Relaxed structures: In2Al5As5Sb2

One point defect at a time was put into In2Al5As5Sb2: In-on-Al antisite (site 2 of 5); Sb vacancy (site 2 of 2). The perfect cell has 42 atoms. Its lattice was held, and the atoms relaxed.

In2Al5As5Sb2 (Cm), relaxed in r2SCAN:
{"group": "Cm", "cell": {"a": 7.278, "b": 4.202, "c": 24.13, "beta": 95.77}, "sites": [["Al", "2a", 0.0007, 0, 0.0021], ["Al", "2a", 0.0676, 0.5, 0.7025], ["Al", "2a", 0.1451, 0, 0.4352], ["Al", "2a", 0.2118, 0.5, 0.1356], ["Al", "2a", 0.3562, 0.5, 0.5688], ["As", "2a", 0.0333, 0.5, 0.5999], ["As", "2a", 0.1112, 0, 0.3334], ["As", "2a", 0.1777, 0.5, 0.0329], ["As", "2a", 0.322, 0.5, 0.4661], ["As", "2a", 0.4667, 0.5, 0.9003], ["In", "2a", 0.2867, 0, 0.8603], ["In", "2a", 0.4312, 0, 0.2935], ["Sb", "2a", 0.2478, 0, 0.7431], ["Sb", "2a", 0.392, 0, 0.1763]]}

In2Al5As5Sb2 (Cm), relaxed in PBEsol:
{"group": "Cm", "cell": {"a": 7.264, "b": 4.194, "c": 24.055, "beta": 95.78}, "sites": [["Al", "2a", 0.1438, 0, 0.4311], ["Al", "2a", 0.2881, 0, 0.8643], ["Al", "2a", 0.3549, 0.5, 0.5647], ["Al", "2a", 0.4324, 0, 0.2974], ["Al", "2a", 0.4992, 0.5, 0.9977], ["As", "2a", 0.0334, 0, 0.0999], ["As", "2a", 0.1781, 0, 0.5341], ["As", "2a", 0.3224, 0, 0.9672], ["As", "2a", 0.3889, 0.5, 0.6669], ["As", "2a", 0.4668, 0, 0.4003], ["In", "2a", 0.0688, 0.5, 0.7066], ["In", "2a", 0.2133, 0.5, 0.1397], ["Sb", "2a", 0.1079, 0.5, 0.8236], ["Sb", "2a", 0.2521, 0.5, 0.2566]]}

A neutral In-on-Al antisite (site 2 of 5) in In2Al5As5Sb2 (Cm), 42-atom cell, relaxed in r2SCAN:
42
Lattice="0 7.2783 0 6.3032 3.6391 0 -2.1011 -1.213 -24.0077" pbc="T T T"
As 0 2.415 -21.58
As 4.192 2.432 -21.58
As 2.111 6.071 -21.58
In 2.094 3.643 -20.63
In 0 7.27 -20.63
In 4.209 7.282 -20.63
Sb 2.099 3.642 -17.825
Sb 0.001 7.275 -17.825
Sb 4.204 7.279 -17.825
Al 2.101 1.214 -16.862
Al -0.001 4.852 -16.854
Al 4.203 4.852 -16.862
As 2.101 1.214 -14.403
As -0.001 4.852 -14.398
As 4.203 4.852 -14.403
Al 0 2.425 -13.662
Al 4.201 2.426 -13.662
Al 2.102 6.065 -13.669
As 0 2.426 -11.203
As 4.202 2.426 -11.203
As 2.101 6.065 -11.214
Al 2.101 3.644 -10.474
Al 0.004 7.276 -10.474
Al 4.198 7.276 -10.474
As 2.101 3.651 -8.036
As 0.011 7.272 -8.036
As 4.193 7.273 -8.036
In 2.101 1.228 -7.088
In -0.012 4.845 -7.087
In 4.215 4.845 -7.088
Sb 2.101 1.33 -4.289
Sb -0.102 4.793 -4.288
Sb 4.304 4.793 -4.289
In 2.101 6.065 -3.272
Al 0 2.426 -3.24
Al 4.202 2.426 -3.24
As 0 2.426 -0.774
As 4.202 2.426 -0.774
As 2.101 6.065 -0.653
Al 2.101 3.631 -0.012
Al 6.296 3.643 -0.012
Al 4.209 7.282 -0.012

A neutral In-on-Al antisite (site 2 of 5) in In2Al5As5Sb2 (Cm), 42-atom cell, relaxed in PBEsol:
42
Lattice="0 7.2635 0 6.2904 3.6318 0 -2.0968 -1.2106 -23.9327" pbc="T T T"
As 0 2.41 -21.508
As 4.184 2.427 -21.508
As 2.106 6.058 -21.509
In 2.09 3.636 -20.567
In 0 7.255 -20.567
In 4.2 7.267 -20.567
Sb 2.095 3.634 -17.775
Sb 0.001 7.26 -17.775
Sb 4.196 7.265 -17.775
Al 2.097 1.212 -16.812
Al -0.001 4.842 -16.804
Al 4.195 4.842 -16.812
As 2.097 1.212 -14.355
As 4.194 4.842 -14.355
As -0.001 4.842 -14.349
Al 0 2.42 -13.621
Al 4.192 2.421 -13.621
Al 2.097 6.053 -13.63
As 0 2.42 -11.163
As 4.193 2.421 -11.163
As 2.097 6.053 -11.175
Al 2.096 3.636 -10.444
Al 0.003 7.261 -10.444
Al 4.189 7.261 -10.444
As 2.097 3.644 -8.004
As 0.011 7.258 -8.004
As 4.184 7.258 -8.005
In 2.097 1.225 -7.064
In -0.012 4.835 -7.063
In 4.206 4.835 -7.064
Sb 2.097 1.326 -4.279
Sb -0.1 4.785 -4.278
Sb 4.293 4.785 -4.279
In 2.097 6.053 -3.263
Al 0 2.421 -3.23
Al 4.193 2.421 -3.23
As 0 2.421 -0.767
As 4.194 2.421 -0.767
As 2.097 6.053 -0.65
Al 2.097 3.623 -0.016
Al 6.283 3.636 -0.016
Al 4.201 7.268 -0.016

A neutral Sb vacancy (site 2 of 2) in In2Al5As5Sb2 (Cm), 42-atom cell, spin-polarized, relaxed in r2SCAN:
41
Lattice="0 7.2783 0 6.3032 3.6391 0 -2.1011 -1.213 -24.0077" pbc="T T T"
As 4.173 2.409 -21.551
As -0.006 2.445 -21.544
As 2.115 6.05 -21.544
In -0.012 -0.007 -20.647
In 2.096 3.635 -20.541
In 4.196 7.276 -20.541
Sb 2.108 3.637 -17.741
Sb 4.204 7.286 -17.741
Al 4.58 4.647 -16.961
Al 0.011 5.282 -16.961
Al 1.729 0.998 -16.948
As 2.077 1.199 -14.476
As 4.237 4.838 -14.484
As 0.005 4.889 -14.484
Al 0.004 2.425 -13.714
Al 4.211 2.431 -13.714
Al 2.102 6.069 -13.714
As 0.002 2.441 -11.235
As 4.194 2.421 -11.235
As 2.115 6.06 -11.235
Al 0.002 0.001 -10.498
Al 2.103 3.64 -10.474
Al 4.204 7.28 -10.474
As 0.002 0.001 -8.036
As 2.102 3.639 -8.017
As 4.203 7.279 -8.017
In 0.001 4.856 -7.054
In 4.206 4.851 -7.054
In 2.099 1.212 -7.05
Sb 2.098 1.212 -4.217
Sb -0.002 4.853 -4.221
Sb 4.202 4.851 -4.221
Al -0.003 2.427 -3.231
Al 4.201 2.425 -3.231
Al 2.1 6.062 -3.231
As -0.003 2.425 -0.752
As 4.198 2.424 -0.752
As 2.099 6.063 -0.752
Al 0.003 0.002 -0.005
Al 2.098 3.629 0
Al 4.192 7.281 0

A neutral Sb vacancy (site 2 of 2) in In2Al5As5Sb2 (Cm), 42-atom cell, spin-polarized, relaxed in PBEsol:
41
Lattice="0 7.2635 0 6.2904 3.6318 0 -2.0968 -1.2106 -23.9327" pbc="T T T"
Al -2.081 -1.201 -23.91
Al -0.002 2.4 -23.907
Al 2.078 6.062 -23.907
As -0.004 2.419 -21.44
As 4.19 2.419 -21.444
As 2.093 6.051 -21.44
In 2.094 3.629 -20.473
In 4.19 7.262 -20.473
In -0.005 -0.003 -20.443
Sb 2.101 3.629 -17.683
Sb 4.194 7.268 -17.683
Al 4.597 4.617 -16.954
Al 0.007 5.304 -16.954
Al 1.693 0.978 -16.95
As 2.067 1.193 -14.47
As 4.229 4.825 -14.473
As 0.003 4.882 -14.473
Al 0.002 2.419 -13.703
Al 4.2 2.425 -13.703
Al 2.096 6.056 -13.703
As 0.001 2.438 -11.218
As 4.182 2.414 -11.219
As 2.112 6.046 -11.218
Al 0.001 0.001 -10.488
Al 2.098 3.632 -10.455
Al 4.194 7.265 -10.455
As 0.003 0.002 -8.017
As 2.098 3.63 -7.992
As 4.193 7.265 -7.992
In 2.093 1.208 -7.021
In 0.001 4.848 -7.034
In 4.199 4.84 -7.034
Sb 2.095 1.209 -4.195
Sb -0.001 4.843 -4.21
Sb 4.194 4.841 -4.21
Al -0.006 2.424 -3.208
Al 4.196 2.423 -3.207
Al 2.096 6.047 -3.208
As -0.007 2.425 -0.726
As 4.198 2.424 -0.726
As 2.096 6.045 -0.726
